Magnetic moments of Cs2RbFe2F9 (P63/mmc)

The starting structure is that of Cs3Fe2F9 (P63/mmc), with the Cs on one of its sites replaced by Rb.

VASP relaxed the atoms and the lattice in PBE+U, with PBE PAW potentials (F, Fe_pv, Rb_sv, Cs_sv), a 520 eV cutoff, Gaussian smearing of 0.05 eV, U = 5.3 eV on Fe d and 4×4×2 k-points along the computed cell's own vectors. r2SCAN was run once at that geometry, with no U, from the same starting spins. The spins are collinear and spin–orbit coupling is left out, so no moment has an orbital part. An atom's moment is the part within a sphere round it, so the atoms' moments needn't add up to the cell's. In a test, such moments on V to Ni lay typically 0.2 to 0.4 μB from measured ordered moments. In a test, a search of spin orders like the one below ended with antiparallel spins for three in four known antiferromagnets, and with parallel ones for seven in eight ferromagnets.

Computing times, on virtual CPUs of a shared Intel Xeon server
Method | k-points | Work | Runs | Total CPU time
PBE+U (VASP) | 4×4×2 | 1 cell of 28 atoms, relaxed | 5 | 3.3 h
r2SCAN (VASP) | 4×4×2 | 1 cell of 28 atoms, fixed geometry | 1 | 2 h
A total includes any relaxation, mostly from another method's geometry, and further runs for band edges, spin states, other properties or references, whose cells and meshes can differ.

The PBE+U formation energy is against the pure elements, each relaxed by the same method but with no U on Fe. It includes the fitted corrections of Wang et al. (2021) that the Materials Project uses: −0.462 eV for each F and −2.256 eV for each Fe. In a test on known compounds, such values lay typically 0.05 eV per atom from measured enthalpies, and over 0.18 in one case of ten. It doesn't show whether the crystal is stable against other compounds.

The crystal is hexagonal (P63/mmc). Its 28-atom cell in fractional coordinates:
a, b, c = 6.325, 6.325, 15.331 Å; α, β, γ = 90°, 90°, 120°
F 0.2698 0.1349 0.75
F 0.1349 0.2698 0.25
F 0.1349 0.8651 0.25
F 0.8651 0.1349 0.75
F 0.8651 0.7302 0.75
F 0.7302 0.8651 0.25
F 0.3061 0.1531 0.0981
F 0.1531 0.3061 0.5981
F 0.1531 0.8469 0.5981
F 0.8469 0.1531 0.0981
F 0.8469 0.6939 0.0981
F 0.6939 0.8469 0.9019
F 0.1531 0.3061 0.9019
F 0.6939 0.8469 0.5981
F 0.1531 0.8469 0.9019
F 0.8469 0.1531 0.4019
F 0.3061 0.1531 0.4019
F 0.8469 0.6939 0.4019
Fe 0 0 0.6551
Fe 0 0 0.1551
Fe 0 0 0.3449
Fe 0 0 0.8449
Rb 0.6667 0.3333 0.25
Rb 0.3333 0.6667 0.75
Cs 0.6667 0.3333 0.935
Cs 0.3333 0.6667 0.435
Cs 0.3333 0.6667 0.065
Cs 0.6667 0.3333 0.565

Spin moments in μB, in the same order of atoms:
PBE+U: 0.11 0.11 0.11 0.11 0.11 0.11 0.12 0.12 0.12 0.12 0.12 0.12 0.12 0.12 0.12 0.12 0.12 0.12 4.39 4.39 4.39 4.39 0.00 0.00 0.00 0.00 0.00 0.00
r2SCAN: 0.13 0.13 0.13 0.13 0.13 0.13 0.15 0.15 0.15 0.15 0.15 0.15 0.15 0.15 0.15 0.15 0.15 0.15 4.24 4.24 4.24 4.24 0.00 0.00 0.00 0.00 0.00 0.00

Property | Method and value
Net spin moment of the 28-atom cell | PBE+U gives 20.00 μB, r2SCAN gives 20.00 μB
Formation energy | PBE+U gives −2.898 eV/atom
Volume | PBE+U gives 18.97 Å³ per atom

In PBE+U the state given has parallel spins, and a gap at the computed k-points. Its spins started with sizes of 5 μB on Fe. The crystal was first relaxed from a start with parallel spins, and two other patterns of signs were then tried at that geometry. The first state is the one given. The nearest other had antiparallel spins that cancel, and lay within 1 meV per atom of Fe of it, above or below. So small a difference leaves the true order open. The relaxation kept the symmetry of the atoms and their starting spins. Any distortions of under 0.02 Å were then averaged out.